Crystal record: Sc2Ti2BiSb (Cmcm)

Sc2Ti2BiSb was modelled from Zr2Ti2BiSb (I4mm) by replacing Zr by Sc, then rearranging the Sb and Bi atoms into a pattern of space group Cmcm.

Method
Our DFT code relaxed the cell in r2SCAN, with our DFT code's soft PAW datasets, plane waves to 500 eV, Gaussian smearing of 0.1 eV. That geometry also served for the hybrid HSE06 (our DFT code). A copy was also relaxed with PBEsol (our DFT code).

Computing times, on virtual CPUs of a shared AMD EPYC server
Method | k-points | One run
r2SCAN (our DFT code) | 6×6×6 | 2 min on 1 CPU
r2SCAN (VASP) | 6×6×6 | not given
PBEsol (our DFT code) | 6×6×6 | 72 s on 1 CPU
r2SCAN+SOC (our DFT code) | 6×6×6 | 2.1 min on 8 CPUs
HSE06 (our DFT code) | 6×6×6 | 2.7 min on 12 CPUs
One run is the wall time to compute the 12-atom cell from scratch, at fixed geometry with those k-points, plus any analysis of its bands, orbitals and charges, which differs between methods.

HSE06 tends to make a metal's bands too wide and its moments too large, so a GGA is often nearer to measurement. The density of states is a broadened average over interpolated bands, and can be 20% or more from the value at the Fermi level itself. The k-mesh alone can make changes of about 3% in the density of states, so its trend here is hardly resolved.

Properties
Formation energy (eV/atom): r2SCAN gives −0.646, PBEsol gives −0.610
Volume per atom (Å³): r2SCAN gives 21.51, PBEsol gives 20.84
Bulk modulus (GPa): PBEsol gives 94
Density of states within 0.4 eV of E_F (states/eV per atom): r2SCAN gives 1.06, HSE06 gives 0.85, PBEsol gives 1.11
Shear modulus (GPa): PBEsol gives 47

It has no band gap in r2SCAN, and the states at the Fermi level are mainly Ti d and Sc d. It has none in HSE06 either.

Stability
At 0 K, PBEsol finds it unstable, with imaginary vibration at the zone centre (down to 41i cm⁻¹). In r2SCAN another ordering, of space group I4mm, lies 3 meV/atom lower.

Structure
The crystal is orthorhombic (Cmcm). Its primitive cell in fractional coordinates:
a, b, c = 5.761, 5.76, 8.293 Å; α, β, γ = 110.32°, 90°, 90°
Ti 0.75 0.4232 0.3464
Ti 0.25 0.9232 0.3464
Ti 0.75 0.9232 0.3464
Ti 0.25 0.4232 0.3464
Sc 0 0.9981 0.9963
Sc 0.5 0.5023 0.0045
Sc 0 0.3441 0.6883
Sc 0.5 0.8483 0.6965
Sb 0.5 0.0406 0.0812
Sb 0 0.8058 0.6116
Bi 0 0.5373 0.0745
Bi 0.5 0.3091 0.6183